Relaxed structures: La2AuP2O

Films of La2AuP2O with (110) faces were cut to different thicknesses. Each has the bulk's composition, and bare surfaces. The in-plane lattice was held at the bulk's, and all atoms relaxed.

La2AuP2O (C2/m), relaxed in r2SCAN:
{"group": "C2/m", "cell": {"a": 15.457, "b": 4.282, "c": 10.1, "beta": 130.49}, "sites": [["Au", "4i", 0.087, 0.5, 0.7977], ["La", "4i", 0.1323, 0, 0.4521], ["La", "4i", 0.1739, 0, 0.1147], ["O", "4i", 0.2233, 0.5, 0.5756], ["P", "4i", 0.0463, 0.5, 0.1415], ["P", "4i", 0.1456, 0, 0.7673]]}

La2AuP2O (C2/m), relaxed in PBEsol:
{"group": "C2/m", "cell": {"a": 15.248, "b": 4.239, "c": 10.013, "beta": 130.88}, "sites": [["Au", "4i", 0.0892, 0.5, 0.3766], ["La", "4i", 0.1317, 0, 0.8116], ["La", "4i", 0.1716, 0, 0.2303], ["O", "4i", 0.2234, 0.5, 0.8712], ["P", "4i", 0.0462, 0.5, 0.9492], ["P", "4i", 0.1479, 0, 0.5261]]}

La2AuP2O (C2/m), relaxed in r2SCAN+D3(BJ):
{"group": "C2/m", "cell": {"a": 15.379, "b": 4.269, "c": 10.049, "beta": 130.72}, "sites": [["Au", "4i", 0.0871, 0.5, 0.7971], ["La", "4i", 0.1319, 0, 0.452], ["La", "4i", 0.1731, 0, 0.1136], ["O", "4i", 0.2229, 0.5, 0.5756], ["P", "4i", 0.0465, 0.5, 0.1423], ["P", "4i", 0.146, 0, 0.7673]]}

The (110) surface of La2AuP2O (C2/m), 4.0 Å film, relaxed in r2SCAN:
12
Lattice="8.0594 -0.0318 0 -1.6624 7.8452 0 0 0 15.9304" pbc="T T F"
Au 1.763 1.187 6.165
P 1.99 3.437 6.91
P -0.988 7.011 6.876
O 5.32 0.389 7.211
La 7.09 1.738 7.344
La 3.958 5.871 7.4
La 3.598 1.008 8.53
La 0.466 5.141 8.587
O 2.236 6.49 8.719
P 5.567 3.442 9.021
P -1.177 7.745 9.055
Au 5.794 5.692 9.765

The (110) surface of La2AuP2O (C2/m), 4.0 Å film, relaxed in PBEsol:
12
Lattice="7.9131 0.001 0 -1.6006 7.7711 0 0 0 15.9304" pbc="T T F"
Au 1.751 1.157 6.167
P 1.971 3.391 6.939
P -0.946 6.926 6.884
O 5.218 0.408 7.205
La 6.968 1.768 7.322
La 3.924 5.844 7.386
La 3.523 1.006 8.545
La 0.48 5.083 8.608
O 2.229 6.443 8.725
P 5.476 3.46 8.991
P -1.12 7.694 9.046
Au 5.696 5.693 9.763

The (110) surface of La2AuP2O (C2/m), 4.0 Å film, relaxed in r2SCAN+D3(BJ):
12
Lattice="7.9909 -0.0246 0 -1.6414 7.8098 0 0 0 15.9304" pbc="T T F"
Au 1.765 1.172 6.156
P 1.974 3.424 6.901
P -0.962 6.965 6.881
O 5.261 0.396 7.191
La 7.025 1.752 7.312
La 3.935 5.85 7.381
La 3.563 1.005 8.549
La 0.473 5.104 8.618
O 2.237 6.46 8.74
P 5.524 3.431 9.029
P -1.172 7.725 9.049
Au 5.734 5.684 9.774

The (110) surface of La2AuP2O (C2/m), 8.0 Å film, relaxed in r2SCAN:
24
Lattice="8.0594 -0.0318 0 -1.6624 7.8452 0 0 0 19.9087" pbc="T T F"
P 0.732 4.137 6.643
La 7.036 1.6 6.827
La 3.005 6.138 6.779
O 5.042 0.487 7.065
P 1.698 0.016 7.664
Au 6.156 4.557 7.671
P 6.129 6.891 8.024
Au 1.689 2.49 8.218
O 2.806 6.12 8.946
La 4.269 0.702 9.397
P 6.284 2.842 9.384
La 0.538 5.268 9.387
La 0.119 0.708 10.522
P 2.433 3.103 10.524
La 4.447 5.242 10.512
O 4.248 7.67 10.963
Au 7.027 3.455 11.69
P 0.924 6.899 11.885
Au 2.56 1.388 12.238
P -1.041 5.96 12.245
O 3.674 5.458 12.844
La 1.68 4.345 13.082
La 4.049 7.651 13.129
P -0.075 1.839 13.265

The (110) surface of La2AuP2O (C2/m), 8.0 Å film, relaxed in PBEsol:
24
Lattice="7.9131 0.001 0 -1.6006 7.7711 0 0 0 19.9087" pbc="T T F"
P 0.684 4.113 6.656
La 6.918 1.563 6.844
La 2.967 6.088 6.807
O 4.925 0.492 7.08
Au 6.163 4.507 7.603
P 1.634 0.032 7.684
P 6.003 6.815 8.088
Au 1.634 2.494 8.26
O 2.782 6.078 8.955
La 4.178 0.717 9.41
P 6.182 2.839 9.382
La 0.544 5.247 9.415
La 0.125 0.68 10.494
P 2.4 3.089 10.527
La 4.404 5.212 10.498
O 4.2 7.622 10.953
Au 6.949 3.435 11.648
P 0.979 6.885 11.82
P -0.965 5.896 12.225
Au 2.419 1.422 12.306
O 3.657 5.437 12.828
La 1.664 4.366 13.064
La 4.015 7.611 13.102
P -0.015 1.815 13.253

The (110) surface of La2AuP2O (C2/m), 8.0 Å film, relaxed in r2SCAN+D3(BJ):
24
Lattice="7.9909 -0.0246 0 -1.6414 7.8098 0 0 0 19.9087" pbc="T T F"
P 0.715 4.124 6.635
La 6.982 1.586 6.815
La 2.984 6.108 6.776
O 4.985 0.494 7.05
P 1.674 0.018 7.657
Au 6.11 4.531 7.653
P 6.069 6.859 8.047
Au 1.683 2.493 8.224
O 2.79 6.094 8.943
La 4.231 0.704 9.396
P 6.237 2.832 9.38
La 0.533 5.248 9.389
La 0.124 0.703 10.519
P 2.411 3.094 10.529
La 4.416 5.222 10.512
O 4.216 7.642 10.966
Au 6.965 3.433 11.684
P 0.937 6.878 11.861
Au 2.538 1.395 12.255
P -1.018 5.933 12.252
O 3.662 5.432 12.858
La 1.665 4.34 13.093
La 4.022 7.628 13.133
P -0.059 1.827 13.274

The (110) surface of La2AuP2O (C2/m), 11.9 Å film, relaxed in r2SCAN:
36
Lattice="8.0594 -0.0318 0 -1.6624 7.8452 0 0 0 23.887" pbc="T T F"
P 0.734 4.095 6.587
La 3.014 6.122 6.725
La 7.094 1.557 6.806
O 5.075 0.446 7.04
P 1.696 0.012 7.637
Au 6.204 4.561 7.619
P 6.161 6.879 8.11
Au 1.69 2.471 8.222
O 2.821 6.096 8.898
P 6.26 2.835 9.33
La 0.577 5.244 9.334
La 4.31 0.66 9.387
P 2.326 3.047 10.518
La 4.411 5.267 10.501
La 0.082 0.72 10.622
O 4.244 7.635 11.022
Au 7.009 3.491 11.571
P 1.072 6.904 11.798
P -0.918 5.983 12.089
Au 2.866 1.519 12.316
O 3.97 5.22 12.865
La 1.735 4.322 13.265
P 7.55 1.963 13.369
La 3.803 7.588 13.386
La 5.566 4.35 14.5
P 3.616 2.175 14.557
La -0.423 7.643 14.553
O 5.393 6.759 14.989
Au 0.126 2.571 15.665
P 2.053 5.976 15.778
Au 3.672 0.449 16.268
P 0.121 5.03 16.25
O 4.801 4.564 16.847
La 2.782 3.453 17.081
La 5.2 6.734 17.162
P 1.083 0.947 17.3

The (110) surface of La2AuP2O (C2/m), 11.9 Å film, relaxed in PBEsol:
36
Lattice="7.9131 0.001 0 -1.6006 7.7711 0 0 0 23.887" pbc="T T F"
P 0.685 4.077 6.628
La 6.947 1.542 6.847
La 2.986 6.063 6.781
O 4.947 0.451 7.077
Au 6.173 4.53 7.569
P 1.625 0.031 7.712
P 6.018 6.818 8.184
Au 1.62 2.47 8.271
O 2.779 6.058 8.934
P 6.139 2.852 9.348
La 4.22 0.675 9.418
La 0.563 5.23 9.38
P 2.265 3.046 10.537
La 4.36 5.233 10.512
La 0.079 0.702 10.629
O 4.182 7.593 11.037
Au 6.928 3.491 11.569
P 1.092 6.859 11.799
P -0.889 5.917 12.088
Au 2.789 1.516 12.318
O 3.934 5.185 12.85
P 7.452 1.961 13.35
La 1.725 4.304 13.258
La 3.757 7.545 13.375
P 3.578 2.155 14.539
La 5.497 4.331 14.469
La -0.36 7.547 14.507
O 5.337 6.72 14.953
Au 0.184 2.536 15.616
P 2.098 5.96 15.703
P 0.179 4.975 16.175
Au 3.544 0.477 16.318
O 4.77 4.556 16.81
La 2.77 3.464 17.04
La 5.13 6.715 17.106
P 1.119 0.928 17.259

The (110) surface of La2AuP2O (C2/m), 11.9 Å film, relaxed in r2SCAN+D3(BJ):
36
Lattice="7.9909 -0.0246 0 -1.6414 7.8098 0 0 0 23.887" pbc="T T F"
P 0.718 4.084 6.586
La 2.994 6.089 6.729
La 7.029 1.551 6.801
O 5.013 0.454 7.032
P 1.669 0.014 7.645
Au 6.146 4.541 7.606
P 6.094 6.852 8.132
Au 1.679 2.471 8.23
O 2.797 6.072 8.901
P 6.206 2.831 9.333
La 0.565 5.227 9.341
La 4.267 0.664 9.389
P 2.303 3.039 10.522
La 4.377 5.245 10.503
La 0.083 0.717 10.623
O 4.208 7.613 11.025
Au 6.947 3.481 11.574
P 1.074 6.875 11.792
P -0.91 5.957 12.095
Au 2.849 1.516 12.313
O 3.947 5.194 12.862
La 1.723 4.304 13.264
P 7.493 1.957 13.365
La 3.778 7.561 13.384
La 5.529 4.333 14.498
La -0.401 7.604 14.546
P 3.59 2.166 14.554
O 5.357 6.735 14.986
Au 0.127 2.55 15.657
P 2.061 5.954 15.755
P 0.136 5.008 16.242
Au 3.651 0.455 16.281
O 4.783 4.543 16.855
La 2.768 3.446 17.086
La 5.16 6.717 17.158
P 1.087 0.938 17.302
